Computed properties of Cr2MoWN4 (Fmm2)

This crystal was built from CrWN2 (Pmm2; itself made from WN by substitution) by replacing 50% of the W by Mo in an ordered pattern.

How was it computed?
PBE: plane-wave DFT (Quantum ESPRESSO), gave the structure
PET-OMat-S: machine-learned potential, relaxed for itself
LDA: plane-wave DFT (VASP), relaxed for itself

Computing times, on virtual CPUs of a shared server
Method | k-points | One run
PBE (Quantum ESPRESSO) | 11×11×11 | 3 min on 8 CPUs
LDA (VASP) | 11×11×11 | not given
LAK (VASP) | 11×11×11 | not given
PET-OMat-S | n/a | under 1 s on 1 CPU
One run is the wall time to compute the 8-atom cell from scratch, at fixed geometry with those k-points, plus any analysis of its bands, orbitals and charges, which differs between methods.

The density of states is a broadened average over interpolated bands, and can be 20% or more from the value at the Fermi level itself. The properties listed below are for a state without spin. A further run found that under PBE a magnetic state lies lower, so the missing moment comes from the set-up and isn't that functional's prediction.

Where are the atoms?
The crystal is orthorhombic (Fmm2). Its primitive cell in fractional coordinates:
a, b, c = 3.921, 3.921, 5.543 Å; α, β, γ = 69.68°, 69.68°, 91.04°
N 0.1628 0.1628 0.6744
N 0.6628 0.6628 0.6744
N 0.1666 0.6666 0.1578
N 0.6756 0.1756 0.1578
Cr 0.2429 0.2505 0.0066
Cr 0.7505 0.7429 0.0066
Mo 0.254 0.754 0.492
W 0.7514 0.2514 0.4972

What does the calculation predict?
Property | Method and value
Formation energy (eV/atom) | PBE gives −0.355, PET-OMat-S gives −0.434, LDA gives −0.773
Volume per atom (Å³) | PBE gives 9.25, PET-OMat-S gives 9.25, LDA gives 8.85
Bulk modulus (GPa) | PET-OMat-S gives 334
Density of states within 0.4 eV of E_F (states/eV per atom) | PBE gives 0.67, LDA gives 0.61

It has no band gap in PBE, and the states at the Fermi level are mainly Cr d.

What is known of its stability?
At 0 K, PET-OMat-S finds no imaginary vibration in a supercell of 64 atoms. Its PBE energy of mixing from CrWN2 and CrMoN2 in the Pmm2 structure is −3 meV/atom, with no moment.